Relaxed structures: FeCo2Pt

Films of FeCo2Pt with (110) faces were cut to different thicknesses. Each has the bulk's composition, and bare surfaces. The in-plane lattice was held at the bulk's, and all atoms relaxed.

The (110) surface of FeCo2Pt (P4mm), 3.7 Å film, spin-polarized, relaxed in PBEsol:
8
Lattice="6.9598 0 0 0 3.7087 0 0 0 14.8544" pbc="T T F"
Pt 5.133 0 6.484
Fe 0.014 1.854 6.522
Co 1.557 0 6.591
Co 3.215 1.854 6.685
Co 3.215 0 8.169
Fe 0.014 0 8.332
Co 1.557 1.854 8.263
Pt 5.133 1.854 8.371

The (110) surface of FeCo2Pt (P4mm), 5.6 Å film, spin-polarized, relaxed in PBEsol:
12
Lattice="6.9598 0 0 0 3.7087 0 0 0 16.7089" pbc="T T F"
Pt 5.058 0 6.439
Fe 0.027 1.854 6.573
Co 3.176 1.854 6.594
Co 1.654 0 6.673
Co 3.252 0 8.354
Fe 6.904 0 8.354
Co 1.651 1.854 8.354
Pt 5.082 1.854 8.354
Co 1.654 0 10.036
Fe 0.027 1.854 10.135
Co 3.176 1.854 10.115
Pt 5.058 0 10.27

The (110) surface of FeCo2Pt (P4mm), 7.4 Å film, spin-polarized, relaxed in PBEsol:
16
Lattice="6.9598 0 0 0 3.7087 0 0 0 18.5633" pbc="T T F"
Pt 5.05 0 6.436
Fe 0.075 1.854 6.595
Co 3.135 1.854 6.641
Co 1.633 0 6.679
Co 3.242 0 8.324
Fe 6.915 0 8.348
Pt 5.087 1.854 8.309
Co 1.661 1.854 8.445
Co 1.661 0 10.118
Co 3.242 1.854 10.24
Fe 6.915 1.854 10.215
Pt 5.087 0 10.254
Co 3.135 0 11.922
Co 1.633 1.854 11.884
Fe 0.075 0 11.968
Pt 5.05 1.854 12.128
